Computed properties of C12H16CdN2Te8 (C2/m)

C12H16CdN2Te8 was derived from C12H16CdN2O8 (C2/m) by replacing O by Te.

r2SCAN+D3(BJ): meta-GGA DFT (our DFT code), gave the structure
rVV10: plane-wave DFT (our DFT code), relaxed for itself

Computing times, on virtual CPUs of a shared AMD EPYC server
Method | k-points | One run
r2SCAN+D3(BJ) (our DFT code) | 3×3×3 | 69 s on 2 CPUs
r2SCAN+D3(BJ) (VASP) | 3×3×3 | not given
rVV10 (our DFT code) | 3×3×3 | 82 s on 2 CPUs
TM (VASP) | 3×3×3 | not given
r2SCAN+D3(BJ)-ATM (our DFT code) | 3×3×3 | 49 s on 2 CPUs
HSE06+D3(BJ) (VASP) | 2×2×2 | not given
One run is the wall time to compute the 39-atom cell from scratch, at fixed geometry with those k-points, plus any analysis of its bands, orbitals and charges, which differs between methods. Semilocal runs correct the energies, forces and stresses of HSE06+D3(BJ) (VASP) for a coarse k-mesh, and a single run's time leaves them out.

An atom moved by 1.7 Å as the cell relaxed, so its bonds may not be those that it was built with. The cell's proportions changed by 32% as it relaxed. A machine-learned potential finds that this structure, once disturbed, distorts and gains at least 10 meV per atom. The formation energy's elemental references include diamond-cubic C.

Property | Method and value
Formation energy (eV/atom) | r2SCAN+D3(BJ) gives 0.194, rVV10 gives 0.186
Volume per atom (Å³) | r2SCAN+D3(BJ) gives 16.53, rVV10 gives 16.70
Highest TO phonon at Γ (cm⁻¹) | rVV10 gives 3115

It has no band gap in r2SCAN+D3(BJ). It has none in HSE06+D3(BJ) either. The machine-learned potential MACE-MPA-0+D3(BJ) has no result, as it relaxes the crystal to another structure.

At 0 K, rVV10 finds it unstable, with imaginary vibration at the zone centre (down to 29i cm⁻¹). In r2SCAN+D3(BJ) it is unstable against its elements.

Monoclinic, C2/m (No. 12), with a = 14.801 Å, b = 8.877 Å, c = 11.082 Å, β = 117.7°
H 4i (0.3965, 0, 0.5596), 4i (0.4057, 0, 0.3412), 4i (0.2451, 0, 0.1224), 4i (0.0698, 0, 0.3222), 8j (0.3104, 0.339, 0.0678), 8j (0.1196, 0.334, 0.0297)
C 4i (0.2236, 0, 0.5847), 4i (0.2317, 0, 0.4623), 4i (0.3278, 0, 0.4627), 4i (0.3330, 0, 0.3421), 4i (0.2436, 0, 0.2191), 4i (0.1460, 0, 0.3315)
N 4i (0.1518, 0, 0.2153)
Te 8j (0.4241, 0.255, 0.1260), 4i (0.0976, 0, 0.6187), 4i (0.6540, 0, 0.2196)
Cd 2a (0, 0, 0)